Relaxed structures: Ge2Si

The amount of As in strained Ge2Si was varied, by putting it in place of one Ge atom (next to 4 Si) in cells of 30, 12 and 6 atoms. In each cell the atoms and the lattice normal to the strained plane relaxed.

Ge2Si (F222), under -1% of biaxial strain in the (110) plane ({100} on the underlying cubic axes), relaxed in AM05 (VASP):
{"group": "F222", "cell": {"a": 5.551, "b": 5.665, "c": 16.577}, "sites": [["Ge", "4a", 0, 0, 0], ["Ge", "4d", 0.25, 0.25, 0.75], ["Ge", "8h", 0.25, 0.25, 0.086], ["Si", "8g", 0, 0, 0.3322]]}

As substituting for Ge (next to 4 Si) in Ge2Si (F222), under -1% of biaxial strain in the (110) plane ({100} on the underlying cubic axes), 5% As, relaxed in PBEsol (GPAW):
30
Lattice="-2.644 7.8955 2.8304 0.8814 -2.632 8.4917 6.0967 7.8956 -2.8306" pbc="T T T"
Si 1.736 3.499 -0.02
Si 3.475 7.034 -0.019
Ge 5.2 10.512 -0.004
Ge 0.911 1.771 1.429
As 2.608 5.264 1.415
Ge 4.304 8.752 1.436
Ge 0.853 10.542 1.413
Ge 2.553 14.017 1.414
Si 4.366 4.373 2.85
Ge -2.634 7.899 2.83
Si 2.57 9.642 2.83
Si 0.849 6.148 2.85
Ge 3.479 2.625 4.241
Ge 0.029 4.374 4.244
Ge 5.191 6.139 4.247
Ge 1.742 7.889 4.247
Ge 3.419 11.396 4.225
Ge 0.013 0.001 5.666
Si 1.759 3.516 5.661
Ge -1.751 5.271 5.656
Si 3.469 7.005 5.67
Si -0.004 8.767 5.653
Ge 5.194 10.53 5.664
Ge 0.895 1.789 7.078
Ge 2.595 5.263 7.081
Ge -0.848 7.033 7.076
Ge 4.302 8.758 7.076
Si 0.87 6.157 8.499
Si 2.582 9.656 8.483
Ge 0.032 4.398 9.893

As substituting for Ge (next to 4 Si) in Ge2Si (F222), under -1% of biaxial strain in the (110) plane ({100} on the underlying cubic axes), 5% As, relaxed in LDA (CP2K):
30
Lattice="-2.6439 7.8953 2.7456 0.8816 -2.6328 8.2402 6.0966 7.8959 -2.7473" pbc="T T T"
Si 1.732 3.48 -0.023
Si 3.484 7.048 -0.019
Ge 5.206 10.522 -0.005
Ge 0.899 1.762 1.384
As 2.607 5.263 1.373
Ge 4.317 8.764 1.393
Ge 0.855 10.533 1.369
Ge 2.554 14.012 1.372
Si 2.58 9.645 2.746
Si 4.382 4.367 2.765
Si 0.834 6.16 2.769
Ge 3.479 2.626 4.114
Ge 0.029 4.381 4.118
Ge 5.189 6.142 4.119
Ge 1.738 7.897 4.122
Ge 3.437 11.394 4.099
Ge 0.015 0.001 5.498
Si 1.757 3.515 5.493
Ge -1.75 5.271 5.488
Ge 6.972 5.261 5.493
Si 3.468 7.009 5.501
Si -0.014 8.768 5.485
Ge 5.205 10.526 5.496
Ge 0.899 1.782 6.868
Ge 2.596 5.262 6.872
Ge -0.854 7.031 6.866
Ge 4.308 8.759 6.866
Si 0.862 6.15 8.246
Si 2.583 9.651 8.23
Ge 0.016 4.397 9.602

As substituting for Ge (next to 4 Si) in Ge2Si (F222), under -1% of biaxial strain in the (110) plane ({100} on the underlying cubic axes), 12.5% As, relaxed in PBEsol (GPAW):
{"group": "C222", "cell": {"a": 5.686, "b": 16.577, "c": 5.551}, "sites": [["As", "2b", 0, 0.5, 0], ["Ge", "2d", 0, 0, 0.5], ["Ge", "4g", 0, 0.1645, 0], ["Ge", "4h", 0, 0.3368, 0.5], ["Ge", "4k", 0.25, 0.25, 0.7471], ["Si", "8l", 0.2451, 0.083, 0.2523]]}

As substituting for Ge (next to 4 Si) in Ge2Si (F222), under -1% of biaxial strain in the (110) plane ({100} on the underlying cubic axes), 12.5% As, relaxed in LDA (CP2K):
{"group": "C222", "cell": {"a": 5.511, "b": 16.577, "c": 5.551}, "sites": [["As", "2d", 0, 0, 0.5], ["Ge", "2b", 0, 0.5, 0], ["Ge", "4g", 0, 0.1644, 0], ["Ge", "4h", 0, 0.3356, 0.5], ["Ge", "4k", 0.25, 0.25, 0.7511], ["Si", "8l", 0.2451, 0.4161, 0.2454]]}

As substituting for Ge (next to 4 Si) in Ge2Si (F222), under -1% of biaxial strain in the (110) plane ({100} on the underlying cubic axes), 25% As, relaxed in PBEsol (GPAW):
6
Lattice="0.8813 -2.6319 2.8817 -0.8813 2.6319 2.8817 -6.978 -5.2637 0" pbc="T T T"
Ge 0 0 0
Ge -6.049 -3.489 1.441
Ge -0.929 -1.775 1.441
Si -4.338 -4.38 2.882
Si -2.64 -0.884 2.882
As -3.489 -2.632 4.322

As substituting for Ge (next to 4 Si) in Ge2Si (F222), under -1% of biaxial strain in the (110) plane ({100} on the underlying cubic axes), 25% As, relaxed in AM05 (VASP):
6
Lattice="0.8813 -2.6319 2.8851 -0.8813 2.6319 2.8851 -6.978 -5.2637 0" pbc="T T T"
Ge 0 0 0
Ge -6.044 -3.488 1.443
Ge -0.934 -1.776 1.443
Si -4.333 -4.378 2.885
Si -2.645 -0.886 2.885
As -3.489 -2.632 4.328
